Relaxed structures from a DFT study of interstitial H in AlN (P63mc)

They can include metastable forms, forms that only their symmetry keeps from distorting, and reference structures, such as a clean host or a free molecule. Many lattices were held, and may come from another functional.

A supercell with the defect (36 Al, 1 H and 36 N atoms, charge -1), relaxed in r2SCAN:
73
Lattice="9.3154 0 0 4.6577 8.0673 0 0 0 9.952" pbc="T T T"
Al 3.093 1.786 0.04
Al 6.223 1.786 0.04
Al 4.658 4.496 0.04
Al 7.766 4.484 0.009
Al 10.865 4.484 0.009
Al 9.316 7.167 0.009
N 9.313 1.874 1.83
N 6.28 7.127 1.83
N 12.346 7.127 1.83
N 3.073 1.773 1.932
N 6.238 1.773 1.932
N 4.655 4.514 1.932
N 7.764 4.481 1.905
N 10.863 4.481 1.905
N 9.313 7.165 1.905
Al 1.434 0.827 2.527
Al 7.882 0.827 2.527
Al 4.658 0.899 2.494
Al 3.108 3.584 2.494
Al 6.207 3.584 2.494
Al 9.315 3.594 2.482
Al 7.771 6.27 2.482
Al 10.86 6.27 2.482
Al 4.658 6.411 2.527
H 0 0 3.096
N 4.66 0.9 4.398
N 3.109 3.587 4.398
N 6.211 3.587 4.398
N 9.318 3.586 4.391
N 7.764 6.277 4.391
N 10.872 6.277 4.391
N 1.584 0.915 4.452
N 7.736 0.915 4.452
N 4.66 6.243 4.452
Al 3.117 1.8 4.99
Al 6.199 1.8 4.99
Al 9.316 1.787 4.991
Al 4.658 4.468 4.99
Al 7.759 4.48 4.973
Al 10.873 4.48 4.973
Al 6.205 7.174 4.991
Al 9.316 7.176 4.973
Al 12.426 7.174 4.991
N 3.114 1.797 6.894
N 6.197 1.797 6.894
N 9.313 1.796 6.888
N 4.655 4.467 6.894
N 7.755 4.477 6.871
N 10.871 4.477 6.871
N 6.212 7.166 6.888
N 9.313 7.175 6.871
N 12.414 7.166 6.888
Al 1.558 0.899 7.461
Al 4.658 0.899 7.488
Al 7.757 0.9 7.461
Al 3.108 3.584 7.488
Al 6.208 3.584 7.488
Al 9.315 3.592 7.459
Al 4.658 6.268 7.461
Al 7.769 6.271 7.459
Al 10.862 6.271 7.459
N 1.557 0.899 9.35
N 7.764 0.899 9.35
N 9.318 3.604 9.341
N 4.66 6.275 9.35
N 7.78 6.268 9.341
N 10.856 6.268 9.341
N 4.66 0.899 9.386
N 3.108 3.587 9.386
N 6.212 3.587 9.386
Al 9.316 1.808 9.929
Al 6.224 7.163 9.929
Al 12.408 7.164 9.929

A supercell with the defect (96 Al, 1 H and 96 N atoms, charge -1), relaxed in r2SCAN:
193
Lattice="12.4205 0 0 6.2102 10.7565 0 0 0 14.928" pbc="T T T"
Al 3.087 1.782 0.035
Al 6.21 1.791 0.019
Al 9.334 1.782 0.035
Al 4.656 4.483 0.019
Al 7.765 4.483 0.019
Al 10.87 4.482 0.009
Al 13.971 4.482 0.009
Al 6.21 7.192 0.035
Al 9.317 7.173 0.009
Al 12.421 7.171 0.009
Al 15.525 7.173 0.009
Al 10.867 9.858 0.009
Al 13.974 9.858 0.009
N 12.42 1.881 1.832
N 7.839 9.816 1.832
N 17.002 9.816 1.833
N 3.067 1.77 1.929
N 6.21 1.789 1.915
N 9.353 1.77 1.929
N 4.655 4.483 1.915
N 7.765 4.483 1.915
N 10.864 4.493 1.906
N 13.976 4.493 1.906
N 6.21 7.215 1.929
N 9.324 7.162 1.906
N 12.42 7.17 1.909
N 15.516 7.162 1.906
N 10.88 9.856 1.906
N 13.96 9.856 1.906
Al 1.43 0.825 2.53
Al 10.991 0.825 2.531
Al 4.637 0.895 2.496
Al 7.784 0.895 2.496
Al 3.094 3.568 2.496
Al 6.21 3.585 2.498
Al 9.327 3.568 2.497
Al 12.421 3.601 2.485
Al 4.667 6.293 2.497
Al 7.753 6.293 2.497
Al 10.867 6.274 2.498
Al 13.974 6.274 2.498
Al 9.329 8.956 2.485
Al 12.421 8.965 2.498
Al 15.512 8.956 2.485
Al 6.211 9.106 2.531
H 0 0 3.099
N 4.663 0.897 4.4
N 7.758 0.897 4.4
N 3.108 3.59 4.4
N 6.211 3.586 4.399
N 9.313 3.59 4.4
N 12.421 3.586 4.394
N 4.655 6.271 4.4
N 7.766 6.271 4.4
N 10.869 6.275 4.399
N 13.973 6.275 4.399
N 9.316 8.964 4.394
N 12.421 8.963 4.399
N 15.526 8.964 4.394
N 1.583 0.914 4.456
N 10.838 0.914 4.457
N 6.211 8.929 4.457
Al 3.118 1.8 4.992
Al 6.21 1.791 4.981
Al 9.303 1.8 4.993
Al 12.42 1.786 4.996
Al 4.657 4.482 4.981
Al 7.764 4.482 4.981
Al 10.868 4.479 4.981
Al 13.973 4.479 4.981
Al 6.21 7.156 4.993
Al 9.313 7.173 4.981
Al 12.42 7.171 4.982
Al 15.528 7.173 4.981
Al 7.757 9.863 4.996
Al 10.865 9.861 4.981
Al 13.976 9.861 4.981
Al 17.083 9.863 4.996
N 3.116 1.799 6.897
N 6.21 1.794 6.884
N 9.304 1.799 6.897
N 12.42 1.797 6.899
N 4.658 4.481 6.884
N 7.761 4.481 6.884
N 10.867 4.482 6.884
N 13.973 4.482 6.884
N 6.21 7.157 6.897
N 9.315 7.17 6.884
N 12.42 7.17 6.883
N 15.525 7.17 6.884
N 7.767 9.857 6.899
N 10.868 9.86 6.884
N 13.972 9.86 6.884
N 17.073 9.857 6.899
Al 1.558 0.899 7.464
Al 4.661 0.898 7.473
Al 7.759 0.897 7.473
Al 10.863 0.899 7.464
Al 3.108 3.588 7.473
Al 6.21 3.585 7.472
Al 9.313 3.588 7.473
Al 12.421 3.588 7.473
Al 4.657 6.271 7.473
Al 7.764 6.271 7.473
Al 10.868 6.274 7.468
Al 13.973 6.274 7.468
Al 6.21 8.958 7.464
Al 9.317 8.962 7.473
Al 12.42 8.964 7.468
Al 15.523 8.962 7.473
N 1.556 0.898 9.367
N 4.662 0.897 9.371
N 7.76 0.897 9.371
N 10.866 0.898 9.367
N 3.107 3.589 9.371
N 6.211 3.586 9.374
N 9.314 3.589 9.371
N 12.421 3.591 9.371
N 4.656 6.272 9.372
N 7.765 6.272 9.372
N 10.869 6.275 9.367
N 13.973 6.275 9.367
N 6.211 8.961 9.367
N 9.32 8.962 9.371
N 12.421 8.963 9.367
N 15.522 8.962 9.371
Al 12.421 1.793 9.949
Al 7.763 9.86 9.949
Al 17.078 9.86 9.949
Al 3.107 1.794 9.956
Al 6.21 1.793 9.966
Al 9.314 1.794 9.956
Al 4.658 4.482 9.966
Al 7.763 4.482 9.966
Al 10.866 4.483 9.958
Al 13.975 4.483 9.958
Al 6.21 7.169 9.956
Al 9.316 7.168 9.958
Al 12.42 7.171 9.957
Al 15.525 7.168 9.958
Al 10.87 9.861 9.958
Al 13.971 9.861 9.958
N 12.42 1.795 11.844
N 7.765 9.858 11.844
N 17.075 9.858 11.844
N 3.108 1.794 11.851
N 6.21 1.793 11.864
N 9.312 1.794 11.851
N 4.658 4.481 11.864
N 7.762 4.481 11.864
N 10.863 4.483 11.852
N 13.977 4.483 11.852
N 6.21 7.167 11.851
N 9.314 7.166 11.852
N 12.42 7.17 11.855
N 15.526 7.166 11.852
N 10.871 9.863 11.852
N 13.969 9.863 11.852
Al 1.553 0.897 12.436
Al 10.867 0.897 12.436
Al 12.421 3.591 12.434
Al 10.867 6.274 12.448
Al 13.974 6.274 12.448
Al 6.21 8.963 12.436
Al 9.32 8.961 12.434
Al 12.421 8.965 12.448
Al 15.521 8.961 12.434
Al 4.655 0.898 12.455
Al 7.766 0.898 12.455
Al 3.105 3.582 12.455
Al 6.21 3.586 12.458
Al 9.316 3.582 12.455
Al 4.66 6.276 12.455
Al 7.76 6.276 12.455
N 1.552 0.896 14.32
N 10.87 0.896 14.321
N 12.421 3.604 14.317
N 10.869 6.275 14.343
N 13.973 6.275 14.343
N 6.211 8.966 14.321
N 9.332 8.955 14.317
N 12.421 8.964 14.343
N 15.511 8.955 14.317
N 4.654 0.898 14.353
N 7.768 0.898 14.353
N 3.105 3.581 14.353
N 6.211 3.586 14.354
N 9.317 3.581 14.353
N 4.662 6.278 14.353
N 7.76 6.278 14.353
Al 12.421 1.808 14.908
Al 7.776 9.853 14.908
Al 17.065 9.853 14.908

A supercell with the defect (36 Al, 1 H and 36 N atoms, charge -1), relaxed in HSE06 with r2SCAN's correction to the forces for the k-mesh:
73
Lattice="9.3133 0 0 4.6567 8.0656 0 0 0 9.9491" pbc="T T T"
Al 3.092 1.785 0.04
Al 6.222 1.785 0.04
Al 4.657 4.495 0.04
Al 7.765 4.483 0.009
Al 10.862 4.483 0.009
Al 9.314 7.166 0.009
N 9.311 1.872 1.83
N 6.278 7.126 1.83
N 12.344 7.126 1.83
N 3.073 1.773 1.931
N 6.236 1.773 1.931
N 4.654 4.512 1.931
N 7.762 4.48 1.905
N 10.86 4.48 1.905
N 9.311 7.164 1.905
Al 1.436 0.829 2.526
Al 7.878 0.829 2.526
Al 4.657 0.899 2.493
Al 3.107 3.583 2.493
Al 6.206 3.583 2.493
Al 9.313 3.593 2.481
Al 7.769 6.268 2.481
Al 10.858 6.269 2.481
Al 4.656 6.407 2.526
H 0 0 3.109
N 1.586 0.916 4.45
N 4.659 0.9 4.397
N 3.108 3.586 4.397
N 6.21 3.586 4.397
N 9.316 3.585 4.39
N 7.763 6.276 4.39
N 10.869 6.276 4.39
N 7.733 0.916 4.45
N 4.659 6.24 4.45
Al 3.117 1.8 4.989
Al 6.197 1.8 4.989
Al 9.314 1.785 4.987
Al 4.657 4.467 4.989
Al 7.757 4.479 4.971
Al 10.87 4.479 4.971
Al 6.203 7.173 4.987
Al 9.314 7.174 4.971
Al 12.424 7.173 4.987
N 3.113 1.796 6.892
N 6.196 1.796 6.892
N 9.311 1.795 6.885
N 4.654 4.466 6.892
N 7.754 4.475 6.87
N 10.868 4.476 6.87
N 6.211 7.165 6.885
N 9.311 7.173 6.87
N 12.411 7.165 6.885
Al 1.558 0.899 7.458
Al 4.657 0.899 7.486
Al 7.755 0.899 7.458
Al 3.107 3.583 7.486
Al 6.206 3.583 7.486
Al 9.313 3.591 7.456
Al 4.657 6.266 7.458
Al 7.767 6.27 7.456
Al 10.86 6.27 7.456
N 1.557 0.899 9.347
N 7.762 0.899 9.347
N 9.316 3.603 9.339
N 4.659 6.273 9.347
N 7.778 6.267 9.339
N 10.854 6.267 9.339
N 4.659 0.899 9.384
N 3.108 3.586 9.384
N 6.211 3.586 9.384
Al 9.314 1.807 9.926
Al 6.222 7.162 9.926
Al 12.405 7.162 9.926

A supercell with the defect (36 Al, 1 H and 36 N atoms, charge -1), relaxed in PBEsol with r2SCAN's correction to the forces for the k-mesh:
73
Lattice="9.3391 0 0 4.6695 8.0879 0 0 0 9.9644" pbc="T T T"
Al 3.101 1.79 0.04
Al 6.239 1.79 0.04
Al 4.67 4.508 0.039
Al 7.787 4.496 0.008
Al 10.892 4.495 0.008
Al 9.34 7.185 0.008
N 9.337 1.875 1.833
N 6.293 7.146 1.833
N 12.38 7.147 1.833
N 3.079 1.777 1.936
N 6.255 1.776 1.936
N 4.667 4.527 1.936
N 7.782 4.492 1.909
N 10.89 4.492 1.909
N 9.336 7.184 1.909
Al 1.442 0.832 2.529
Al 7.897 0.832 2.53
Al 4.669 0.902 2.495
Al 3.116 3.592 2.495
Al 6.222 3.592 2.495
Al 9.339 3.603 2.485
Al 7.79 6.286 2.485
Al 10.888 6.286 2.485
Al 4.669 6.422 2.53
H 0.001 0 3.132
N 4.673 0.903 4.404
N 3.118 3.596 4.403
N 6.227 3.596 4.403
N 9.342 3.595 4.397
N 7.784 6.294 4.397
N 10.9 6.294 4.397
N 1.592 0.919 4.458
N 7.753 0.92 4.458
N 4.672 6.255 4.458
Al 3.128 1.806 4.997
Al 6.212 1.806 4.998
Al 9.34 1.79 4.992
Al 4.67 4.477 4.998
Al 7.779 4.491 4.977
Al 10.901 4.491 4.977
Al 6.22 7.193 4.992
Al 9.339 7.195 4.977
Al 12.459 7.193 4.992
N 3.122 1.802 6.904
N 6.212 1.802 6.904
N 9.337 1.8 6.895
N 4.667 4.477 6.905
N 7.774 4.487 6.88
N 10.899 4.487 6.88
N 6.228 7.184 6.895
N 9.336 7.193 6.88
N 12.445 7.184 6.895
Al 1.562 0.902 7.466
Al 4.669 0.901 7.498
Al 7.776 0.902 7.466
Al 3.115 3.593 7.498
Al 6.224 3.593 7.498
Al 9.339 3.601 7.465
Al 4.669 6.283 7.466
Al 7.788 6.287 7.465
Al 10.889 6.287 7.465
N 1.561 0.902 9.361
N 4.673 0.902 9.401
N 7.784 0.902 9.361
N 3.117 3.596 9.401
N 6.228 3.596 9.401
N 9.342 3.614 9.353
N 4.672 6.291 9.361
N 7.8 6.285 9.353
N 10.884 6.284 9.353
Al 9.34 1.812 9.938
Al 6.239 7.182 9.939
Al 12.44 7.182 9.939
